Computed properties of Ca2Sn2SiGeO10 (C2)

This crystal was built from CaSnSiO5 (C2/c) by replacing 50% of the Si by Ge in an ordered pattern.

PBEsol: plane-wave DFT (VASP), gave the structure
HSE03: hybrid DFT (VASP), at the PBEsol geometry
SevenNet-0: machine-learned potential, relaxed for itself
r2SCAN: meta-GGA DFT (GPAW), at the PBEsol geometry

Computing times, on virtual CPUs of a shared server
Method | k-points | One run
PBEsol (VASP) | 5×5×4 | not given
r2SCAN (GPAW) | 5×5×4 | 36 min on 8 CPUs
HSE03 (VASP) | 3×3×2 | not given
SevenNet-0 | n/a | under 1 s on 1 CPU
One run is the wall time to compute the 16-atom cell from scratch, at fixed geometry with those k-points, plus any analysis of its bands, orbitals and charges, which differs between methods.

The crystal is monoclinic (C2). Its primitive cell in POSCAR format:
Ca2Sn2SiGeO10
1.0
3.3717 -4.5071 0.0022
3.3717 4.5071 0.0022
-2.8854 0 6.6196
O Ge Si Ca Sn
10 1 1 2 2
Direct
0.8227 0.3941 0.627
0.6059 0.1773 0.873
0.1728 0.59 0.3808
0.41 0.8272 0.1192
0.8807 0.7651 0.0723
0.2349 0.1193 0.4277
0.4107 0.5893 0.75
0.5876 0.4124 0.25
0.7588 0.8903 0.588
0.1097 0.2412 0.912
0.1824 0.8176 0.25
0.8198 0.1802 0.75
0.1645 0.8355 0.75
0.8359 0.1641 0.25
0.5034 0.4997 0.5031
0.5003 0.4966 0.9969

Ca has 7 O at 2.22 to 2.75 Å; Si has 4 O at 1.65 to 1.66 Å; Sn has 6 O at 1.97 to 2.11 Å.

Property | Method and value
Band gap (eV) | PBEsol gives 2.99, HSE03 gives 4.53, r2SCAN gives 3.77
Formation energy (eV/atom) | PBEsol gives −2.405, SevenNet-0 gives −2.333
Volume per atom (Å³) | PBEsol gives 12.58, SevenNet-0 gives 13.04
Harmonic-mean electron mass (m_e) | PBEsol gives 0.377

In PBEsol the gap is direct; the valence edge is mainly O p.

At 0 K, SevenNet-0 finds it unstable against strain.